Relaxed structures: Cr2MoCo5

In Cr2MoCo5, every Mo atom was replaced by Mn, Ta or W. Each began in the structure of Cr2MoCo5, and the atoms and the lattice relaxed within its symmetry.

Cr2MoCo5 (Cmmm), relaxed in AM05 (VASP):
{"group": "Cmmm", "cell": {"a": 7.029, "b": 7.092, "c": 3.458}, "sites": [["Co", "2b", 0, 0.5, 0], ["Co", "4e", 0.25, 0.25, 0], ["Co", "4j", 0, 0.2604, 0.5], ["Cr", "4h", 0.2338, 0.5, 0.5], ["Mo", "2a", 0, 0, 0]]}

Cr2MoCo5 (Cmmm), relaxed in SOGGA (VASP):
{"group": "Cmmm", "cell": {"a": 7.032, "b": 7.086, "c": 3.458}, "sites": [["Co", "2b", 0, 0.5, 0], ["Co", "4e", 0.25, 0.25, 0], ["Co", "4j", 0, 0.2601, 0.5], ["Cr", "4h", 0.234, 0.5, 0.5], ["Mo", "2a", 0, 0, 0]]}

Cr2MoCo5 (Cmmm), relaxed in r2SCAN+rVV10 (our DFT code):
{"group": "Cmmm", "cell": {"a": 7.06, "b": 7.124, "c": 3.462}, "sites": [["Co", "2b", 0, 0.5, 0], ["Co", "4e", 0.25, 0.25, 0], ["Co", "4j", 0, 0.2602, 0.5], ["Cr", "4h", 0.2336, 0.5, 0.5], ["Mo", "2a", 0, 0, 0]]}

MnCr2Co5 (Cmmm), relaxed in PBEsol (our DFT code):
{"group": "Cmmm", "cell": {"a": 6.838, "b": 6.964, "c": 3.421}, "sites": [["Co", "2b", 0, 0.5, 0], ["Co", "4e", 0.25, 0.25, 0], ["Co", "4j", 0, 0.2504, 0.5], ["Cr", "4h", 0.246, 0, 0.5], ["Mn", "2a", 0, 0, 0]]}

MnCr2Co5 (Cmmm), relaxed in SOGGA (VASP):
{"group": "Cmmm", "cell": {"a": 6.815, "b": 6.941, "c": 3.411}, "sites": [["Co", "2b", 0, 0.5, 0], ["Co", "4e", 0.25, 0.25, 0], ["Co", "4j", 0, 0.2505, 0.5], ["Cr", "4h", 0.2465, 0, 0.5], ["Mn", "2a", 0, 0, 0]]}

MnCr2Co5 (Cmmm), relaxed in r2SCAN+rVV10 (our DFT code):
{"group": "Cmmm", "cell": {"a": 6.826, "b": 6.98, "c": 3.418}, "sites": [["Co", "2b", 0, 0.5, 0], ["Co", "4e", 0.25, 0.25, 0], ["Co", "4j", 0, 0.2517, 0.5], ["Cr", "4h", 0.2452, 0, 0.5], ["Mn", "2a", 0, 0, 0]]}

TaCr2Co5 (Cmmm), relaxed in PBEsol (our DFT code):
{"group": "Cmmm", "cell": {"a": 7.112, "b": 7.196, "c": 3.492}, "sites": [["Co", "2b", 0, 0.5, 0], ["Co", "4e", 0.25, 0.25, 0], ["Co", "4h", 0.2371, 0.5, 0.5], ["Cr", "4j", 0, 0.2752, 0.5], ["Ta", "2a", 0, 0, 0]]}

TaCr2Co5 (Cmmm), relaxed in SOGGA (VASP):
{"group": "Cmmm", "cell": {"a": 7.09, "b": 7.182, "c": 3.479}, "sites": [["Co", "2b", 0, 0.5, 0], ["Co", "4e", 0.25, 0.25, 0], ["Co", "4h", 0.2371, 0.5, 0.5], ["Cr", "4j", 0, 0.2751, 0.5], ["Ta", "2a", 0, 0, 0]]}

TaCr2Co5 (Cmmm), relaxed in r2SCAN+rVV10 (our DFT code):
{"group": "Cmmm", "cell": {"a": 7.109, "b": 7.214, "c": 3.487}, "sites": [["Co", "2b", 0, 0.5, 0], ["Co", "4e", 0.25, 0.25, 0], ["Co", "4h", 0.2381, 0.5, 0.5], ["Cr", "4j", 0, 0.2759, 0.5], ["Ta", "2a", 0, 0, 0]]}

Cr2WCo5 (Cmmm), spin-polarized, relaxed in PBEsol (our DFT code):
{"group": "Cmmm", "cell": {"a": 7.095, "b": 7.11, "c": 3.466}, "sites": [["Co", "2b", 0, 0.5, 0], ["Co", "4e", 0.25, 0.25, 0], ["Co", "4j", 0, 0.2593, 0.5], ["Cr", "4h", 0.2317, 0.5, 0.5], ["W", "2a", 0, 0, 0]]}

Cr2WCo5 (Cmmm), spin-polarized, relaxed in AM05 (VASP):
{"group": "Cmmm", "cell": {"a": 7.065, "b": 7.095, "c": 3.451}, "sites": [["Co", "2b", 0, 0.5, 0], ["Co", "4e", 0.25, 0.25, 0], ["Co", "4j", 0, 0.2592, 0.5], ["Cr", "4h", 0.232, 0.5, 0.5], ["W", "2a", 0, 0, 0]]}

Cr2WCo5 (Cmmm), spin-polarized, relaxed in SOGGA (VASP):
{"group": "Cmmm", "cell": {"a": 7.081, "b": 7.091, "c": 3.452}, "sites": [["Co", "2b", 0, 0.5, 0], ["Co", "4e", 0.25, 0.25, 0], ["Co", "4j", 0, 0.2593, 0.5], ["Cr", "4h", 0.2314, 0.5, 0.5], ["W", "2a", 0, 0, 0]]}
